Relaxed structures: AgCuSe

Hydrostatic pressure was applied to AgCuSe. The atoms and the lattice relaxed at each pressure.

AgCuSe (Cmcm), relaxed in PBEsol (GPAW):
{"group": "Cmcm", "cell": {"a": 4.044, "b": 7.264, "c": 7.858}, "sites": [["Ag", "4a", 0, 0, 0], ["Cu", "4c", 0, 0.4508, 0.75], ["Se", "4c", 0, 0.2203, 0.25]]}

AgCuSe (Cmcm), relaxed in LDA (VASP):
{"group": "Cmcm", "cell": {"a": 3.961, "b": 7.235, "c": 7.682}, "sites": [["Ag", "4a", 0, 0, 0], ["Cu", "4c", 0, 0.4508, 0.75], ["Se", "4c", 0, 0.2243, 0.25]]}

AgCuSe (Cmcm), at 5 GPa, relaxed in PBEsol (GPAW) (doubtful):
{"group": "Cmcm", "cell": {"a": 4.085, "b": 7.06, "c": 7.105}, "sites": [["Ag", "4a", 0, 0, 0], ["Cu", "4c", 0, 0.3988, 0.25], ["Se", "4c", 0, 0.2643, 0.75]]}

AgCuSe (Cmcm), at 5 GPa, relaxed in LDA (VASP):
{"group": "Cmcm", "cell": {"a": 3.924, "b": 7.149, "c": 7.152}, "sites": [["Ag", "4a", 0, 0, 0], ["Cu", "4c", 0, 0.4218, 0.75], ["Se", "4c", 0, 0.2529, 0.25]]}

AgCuSe (Cmcm), at 10 GPa, relaxed in PBEsol (GPAW):
{"group": "Cmcm", "cell": {"a": 4.255, "b": 7.373, "c": 5.745}, "sites": [["Ag", "4a", 0, 0, 0], ["Cu", "4c", 0, 0.3334, 0.75], ["Se", "4c", 0, 0.3334, 0.25]]}

AgCuSe (Cmcm), at 10 GPa, relaxed in LDA (VASP):
{"group": "Cmcm", "cell": {"a": 4.262, "b": 7.381, "c": 5.544}, "sites": [["Ag", "4a", 0, 0, 0], ["Cu", "4c", 0, 0.3333, 0.25], ["Se", "4c", 0, 0.3334, 0.75]]}

AgCuSe (Cmcm), at 15 GPa, relaxed in PBEsol (GPAW):
{"group": "Cmcm", "cell": {"a": 4.272, "b": 7.407, "c": 5.494}, "sites": [["Ag", "4a", 0, 0, 0], ["Cu", "4c", 0, 0.3335, 0.75], ["Se", "4c", 0, 0.3333, 0.25]]}

AgCuSe (Cmcm), at 15 GPa, relaxed in LDA (VASP):
{"group": "Cmcm", "cell": {"a": 4.232, "b": 7.337, "c": 5.456}, "sites": [["Ag", "4a", 0, 0, 0], ["Cu", "4c", 0, 0.3334, 0.75], ["Se", "4c", 0, 0.3333, 0.25]]}

AgCuSe (Cmcm), at 20 GPa, relaxed in PBEsol (GPAW):
{"group": "Cmcm", "cell": {"a": 4.244, "b": 7.353, "c": 5.421}, "sites": [["Ag", "4a", 0, 0, 0], ["Cu", "4c", 0, 0.3334, 0.75], ["Se", "4c", 0, 0.3332, 0.25]]}

AgCuSe (started in Cmcm), at 20 GPa, relaxed in LDA (VASP):
{"group": "P6_3/mmc", "cell": {"a": 4.207, "c": 5.388}, "sites": [["Ag", "2a", 0, 0, 0], ["Cu", "2c", "1/3", "2/3", 0.25], ["Se", "2d", "1/3", "2/3", 0.75]]}
